Relaxed structures: NaS

In NaS, every Na atom was replaced by Li, K or Rb. Each began in the structure of NaS, and the atoms and the lattice relaxed within its symmetry.

NaS (P-1), relaxed in AM05 (VASP):
{"group": "P-1", "cell": {"a": 4.691, "b": 4.883, "c": 5.498, "alpha": 65.45, "beta": 70.25, "gamma": 64.03}, "sites": [["Na", "2i", 0.2489, 0.3086, 0.7576], ["S", "2i", 0.4184, 0.3434, 0.1887]]}

LiS (P-1), relaxed in r2SCAN (our DFT code):
{"group": "P-1", "cell": {"a": 4.147, "b": 4.282, "c": 5.046, "alpha": 66.13, "beta": 72.77, "gamma": 61.75}, "sites": [["Li", "2i", 0.2576, 0.3364, 0.7529], ["S", "2i", 0.4158, 0.3286, 0.2044]]}

LiS (P-1), relaxed in PBEsol (our DFT code):
{"group": "P-1", "cell": {"a": 4.122, "b": 4.253, "c": 4.96, "alpha": 64.67, "beta": 73.17, "gamma": 61.96}, "sites": [["Li", "2i", 0.2503, 0.3473, 0.7501], ["S", "2i", 0.4201, 0.3165, 0.2111]]}

LiS (P-1), relaxed in AM05 (VASP):
{"group": "P-1", "cell": {"a": 4.165, "b": 4.295, "c": 5.001, "alpha": 65.06, "beta": 72.93, "gamma": 61.95}, "sites": [["Li", "2i", 0.2522, 0.3416, 0.7526], ["S", "2i", 0.4187, 0.3222, 0.207]]}

LiS (P-1), relaxed in TM (VASP):
{"group": "P-1", "cell": {"a": 4.076, "b": 4.226, "c": 5.002, "alpha": 66.0, "beta": 72.98, "gamma": 62.17}, "sites": [["Li", "2i", 0.2549, 0.3419, 0.7504], ["S", "2i", 0.4183, 0.323, 0.2069]]}

KS (Immm), relaxed in r2SCAN (our DFT code):
{"group": "Immm", "cell": {"a": 4.798, "b": 6.516, "c": 8.373}, "sites": [["K", "4i", 0, 0, 0.2198], ["S", "4h", 0, 0.3368, 0.5]]}

KS (Immm), relaxed in AM05 (VASP):
{"group": "Immm", "cell": {"a": 4.814, "b": 6.555, "c": 8.388}, "sites": [["K", "4i", 0, 0, 0.2809], ["S", "4g", 0, 0.3386, 0]]}

KS (Immm), relaxed in TM (VASP):
{"group": "Immm", "cell": {"a": 4.733, "b": 6.447, "c": 8.339}, "sites": [["K", "4i", 0, 0, 0.2809], ["S", "4g", 0, 0.3349, 0]]}
